Relaxed structures: Mn2CoGe

Biaxial strain was applied to Mn2CoGe in the (001) plane. Positive strain is tensile. The atoms and the rest of the lattice relaxed, so that the only stress is the imposed one.

Mn2CoGe (F-43m), spin-polarized, relaxed in HISS (our DFT code) (doubtful: the run may have ended in a false, metastable or unconverged electronic or spin state):
{"group": "F-43m", "cell": {"a": 5.989}, "sites": [["Co", "4b", 0, 0, 0.5], ["Ge", "4d", 0.25, 0.25, 0.75], ["Mn", "4a", 0, 0, 0], ["Mn", "4c", 0.25, 0.25, 0.25]]}

Mn2CoGe (F-43m), -1% biaxial strain in the (001) plane, spin-polarized, relaxed in r2SCAN (our DFT code) (doubtful: the run may have ended in a false, metastable or unconverged electronic or spin state):
{"group": "I-4m2", "cell": {"a": 4.166, "c": 6.07}, "sites": [["Co", "2b", 0, 0, 0.5], ["Ge", "2d", 0, 0.5, 0.75], ["Mn", "2a", 0, 0, 0], ["Mn", "2c", 0, 0.5, 0.25]]}

Mn2CoGe (F-43m), -1% biaxial strain in the (001) plane, spin-polarized, relaxed in LDA (VASP):
{"group": "I-4m2", "cell": {"a": 3.919, "c": 5.686}, "sites": [["Co", "2b", 0, 0, 0.5], ["Ge", "2d", 0, 0.5, 0.75], ["Mn", "2a", 0, 0, 0], ["Mn", "2c", 0, 0.5, 0.25]]}

Mn2CoGe (F-43m), -1% biaxial strain in the (001) plane, spin-polarized, relaxed in HSE06 (our DFT code) (doubtful: the run may have ended in a false, metastable or unconverged electronic or spin state):
{"group": "I-4m2", "cell": {"a": 4.191, "c": 6.09}, "sites": [["Co", "2b", 0, 0, 0.5], ["Ge", "2d", 0, 0.5, 0.75], ["Mn", "2a", 0, 0, 0], ["Mn", "2c", 0, 0.5, 0.25]]}

Mn2CoGe (F-43m), -2% biaxial strain in the (001) plane, spin-polarized, relaxed in r2SCAN (our DFT code) (doubtful: the run may have ended in a false, metastable or unconverged electronic or spin state):
{"group": "I-4m2", "cell": {"a": 4.124, "c": 6.186}, "sites": [["Co", "2b", 0, 0, 0.5], ["Ge", "2d", 0, 0.5, 0.75], ["Mn", "2a", 0, 0, 0], ["Mn", "2c", 0, 0.5, 0.25]]}

Mn2CoGe (F-43m), -2% biaxial strain in the (001) plane, spin-polarized, relaxed in PBEsol (our DFT code):
{"group": "I-4m2", "cell": {"a": 3.914, "c": 5.815}, "sites": [["Co", "2b", 0, 0, 0.5], ["Ge", "2d", 0, 0.5, 0.75], ["Mn", "2a", 0, 0, 0], ["Mn", "2c", 0, 0.5, 0.25]]}

Mn2CoGe (F-43m), -2% biaxial strain in the (001) plane, spin-polarized, relaxed in LDA (VASP):
{"group": "I-4m2", "cell": {"a": 3.879, "c": 5.775}, "sites": [["Co", "2b", 0, 0, 0.5], ["Ge", "2d", 0, 0.5, 0.75], ["Mn", "2a", 0, 0, 0], ["Mn", "2c", 0, 0.5, 0.25]]}

Mn2CoGe (F-43m), -2% biaxial strain in the (001) plane, spin-polarized, relaxed in HSE06 (our DFT code) (doubtful: the run may have ended in a false, metastable or unconverged electronic or spin state):
{"group": "I-4m2", "cell": {"a": 4.148, "c": 6.219}, "sites": [["Co", "2b", 0, 0, 0.5], ["Ge", "2d", 0, 0.5, 0.75], ["Mn", "2a", 0, 0, 0], ["Mn", "2c", 0, 0.5, 0.25]]}

Mn2CoGe (F-43m), -3% biaxial strain in the (001) plane, spin-polarized, relaxed in r2SCAN (our DFT code) (doubtful: two programs disagree under PBEsol):
{"group": "I-4m2", "cell": {"a": 4.082, "c": 6.304}, "sites": [["Co", "2b", 0, 0, 0.5], ["Ge", "2d", 0, 0.5, 0.75], ["Mn", "2a", 0, 0, 0], ["Mn", "2c", 0, 0.5, 0.25]]}

Mn2CoGe (F-43m), -3% biaxial strain in the (001) plane, spin-polarized, relaxed in PBEsol (GPAW) (doubtful: two programs disagree under PBEsol):
{"group": "I-4m2", "cell": {"a": 3.885, "c": 5.925}, "sites": [["Co", "2b", 0, 0, 0.5], ["Ge", "2d", 0, 0.5, 0.75], ["Mn", "2a", 0, 0, 0], ["Mn", "2c", 0, 0.5, 0.25]]}

Mn2CoGe (F-43m), -3% biaxial strain in the (001) plane, spin-polarized, relaxed in LDA (VASP):
{"group": "I-4m2", "cell": {"a": 3.839, "c": 5.876}, "sites": [["Co", "2b", 0, 0, 0.5], ["Ge", "2d", 0, 0.5, 0.75], ["Mn", "2a", 0, 0, 0], ["Mn", "2c", 0, 0.5, 0.25]]}

Mn2CoGe (F-43m), -3% biaxial strain in the (001) plane, spin-polarized, relaxed in HSE06 (our DFT code) (doubtful: the run may have ended in a false, metastable or unconverged electronic or spin state):
{"group": "I-4m2", "cell": {"a": 4.106, "c": 6.353}, "sites": [["Co", "2b", 0, 0, 0.5], ["Ge", "2d", 0, 0.5, 0.75], ["Mn", "2a", 0, 0, 0], ["Mn", "2c", 0, 0.5, 0.25]]}

Mn2CoGe (F-43m), -3% biaxial strain in the (001) plane, spin-polarized, relaxed in HISS (our DFT code) (doubtful: the run may have ended in a false, metastable or unconverged electronic or spin state):
{"group": "I-4m2", "cell": {"a": 4.108, "c": 6.99}, "sites": [["Co", "2b", 0, 0, 0.5], ["Ge", "2d", 0, 0.5, 0.75], ["Mn", "2a", 0, 0, 0], ["Mn", "2c", 0, 0.5, 0.25]]}

Mn2CoGe (F-43m), -3% biaxial strain in the (001) plane, other dimensions held, spin-polarized, relaxed in r2SCAN (our DFT code) (doubtful: the run may have ended in a false, metastable or unconverged electronic or spin state):
{"group": "I-4m2", "cell": {"a": 4.082, "c": 5.951}, "sites": [["Co", "2b", 0, 0, 0.5], ["Ge", "2d", 0, 0.5, 0.75], ["Mn", "2a", 0, 0, 0], ["Mn", "2c", 0, 0.5, 0.25]]}

Mn2CoGe (F-43m), -3% biaxial strain in the (001) plane, other dimensions held, spin-polarized, relaxed in PBEsol (our DFT code):
{"group": "I-4m2", "cell": {"a": 3.874, "c": 5.648}, "sites": [["Co", "2b", 0, 0, 0.5], ["Ge", "2d", 0, 0.5, 0.75], ["Mn", "2a", 0, 0, 0], ["Mn", "2c", 0, 0.5, 0.25]]}

Mn2CoGe (F-43m), -3% biaxial strain in the (001) plane, other dimensions held, spin-polarized, relaxed in LDA (VASP):
{"group": "I-4m2", "cell": {"a": 3.839, "c": 5.598}, "sites": [["Co", "2b", 0, 0, 0.5], ["Ge", "2d", 0, 0.5, 0.75], ["Mn", "2a", 0, 0, 0], ["Mn", "2c", 0, 0.5, 0.25]]}

Mn2CoGe (F-43m), -3% biaxial strain in the (001) plane, other dimensions held, spin-polarized, relaxed in HSE06 (our DFT code) (doubtful: the run may have ended in a false, metastable or unconverged electronic or spin state):
{"group": "I-4m2", "cell": {"a": 4.106, "c": 5.986}, "sites": [["Co", "2b", 0, 0, 0.5], ["Ge", "2d", 0, 0.5, 0.75], ["Mn", "2a", 0, 0, 0], ["Mn", "2c", 0, 0.5, 0.25]]}
